Relaxed structures: GaAl

Films of GaAl with (100) faces were cut to different thicknesses. Each has the bulk's composition, and bare surfaces. The in-plane lattice was held at the bulk's, and all atoms relaxed.

GaAl (Cmmm), relaxed in PBEsol (GPAW):
{"group": "Cmmm", "cell": {"a": 8.104, "b": 11.514, "c": 2.906}, "sites": [["Al", "4h", 0.2461, 0, 0.5], ["Al", "4i", 0, 0.1248, 0], ["Ga", "4f", 0.25, 0.25, 0.5], ["Ga", "4i", 0, 0.3767, 0]]}

The (100) surface of GaAl (Cmmm), 6.1 Å film, relaxed in PBEsol (GPAW):
12
Lattice="2.9063 0 0 0 11.5159 0 0 0 17.0527" pbc="T T F"
Ga 0 1.529 6.398
Ga 0 9.986 6.398
Al 0 4.374 6.609
Al 0 7.142 6.609
Al 1.453 0 8.363
Ga 1.453 2.879 8.526
Ga 1.453 8.637 8.526
Al 1.453 5.758 8.69
Al 0 1.384 10.444
Al 0 10.132 10.444
Ga 0 4.228 10.655
Ga 0 7.287 10.655

The (100) surface of GaAl (Cmmm), 10.1 Å film, relaxed in PBEsol (GPAW):
20
Lattice="2.9063 0 0 0 11.5159 0 0 0 21.1055" pbc="T T F"
Ga 0 1.454 6.379
Ga 0 10.062 6.379
Al 0 4.326 6.479
Al 0 7.19 6.479
Al 1.453 0 8.487
Ga 1.453 2.855 8.509
Al 1.453 5.758 8.513
Ga 1.453 8.661 8.509
Al 0 1.41 10.553
Ga 0 4.297 10.553
Ga 0 7.218 10.553
Al 0 10.106 10.553
Al 1.453 0 12.619
Ga 1.453 2.855 12.596
Al 1.453 5.758 12.593
Ga 1.453 8.661 12.596
Al 0 4.326 14.627
Al 0 7.19 14.627
Ga 0 1.454 14.727
Ga 0 10.062 14.727

The (100) surface of GaAl (Cmmm), 14.2 Å film, relaxed in PBEsol (GPAW):
28
Lattice="2.9063 0 0 0 11.5159 0 0 0 25.1582" pbc="T T F"
Ga 0 1.438 6.411
Ga 0 10.078 6.411
Al 0 4.31 6.532
Al 0 7.206 6.532
Al 1.453 0 8.491
Al 1.453 5.758 8.543
Ga 1.453 2.849 8.551
Ga 1.453 8.667 8.551
Al 0 1.422 10.518
Al 0 10.094 10.518
Ga 0 4.331 10.555
Ga 0 7.184 10.555
Al 1.453 0 12.54
Ga 1.453 2.879 12.579
Al 1.453 5.758 12.618
Ga 1.453 8.637 12.579
Ga 0 1.426 14.604
Al 0 4.336 14.64
Al 0 7.18 14.64
Ga 0 10.089 14.604
Al 1.453 0 16.615
Ga 1.453 2.909 16.607
Ga 1.453 8.607 16.607
Al 1.453 5.758 16.667
Al 0 1.448 18.626
Al 0 10.068 18.626
Ga 0 4.32 18.748
Ga 0 7.196 18.748

The (100) surface of GaAl (Cmmm), 18.2 Å film, relaxed in PBEsol (GPAW):
36
Lattice="2.9063 0 0 0 11.5159 0 0 0 29.2109" pbc="T T F"
Ga 0 1.438 6.458
Ga 0 10.078 6.458
Al 0 4.314 6.562
Al 0 7.202 6.562
Al 1.453 0 8.524
Al 1.453 5.758 8.544
Ga 1.453 2.841 8.565
Ga 1.453 8.675 8.565
Al 0 1.424 10.544
Al 0 10.092 10.544
Ga 0 4.334 10.561
Ga 0 7.182 10.561
Al 1.453 0 12.564
Ga 1.453 2.881 12.602
Al 1.453 5.758 12.637
Ga 1.453 8.634 12.602
Ga 0 1.424 14.605
Al 0 4.317 14.605
Al 0 7.198 14.605
Ga 0 10.092 14.605
Al 1.453 0 16.647
Ga 1.453 2.881 16.609
Al 1.453 5.758 16.573
Ga 1.453 8.634 16.609
Ga 0 4.334 18.649
Ga 0 7.182 18.649
Al 0 1.424 18.667
Al 0 10.092 18.667
Ga 1.453 2.841 20.646
Ga 1.453 8.675 20.646
Al 1.453 0 20.687
Al 1.453 5.758 20.667
Al 0 4.314 22.649
Al 0 7.202 22.649
Ga 0 1.438 22.753
Ga 0 10.078 22.753
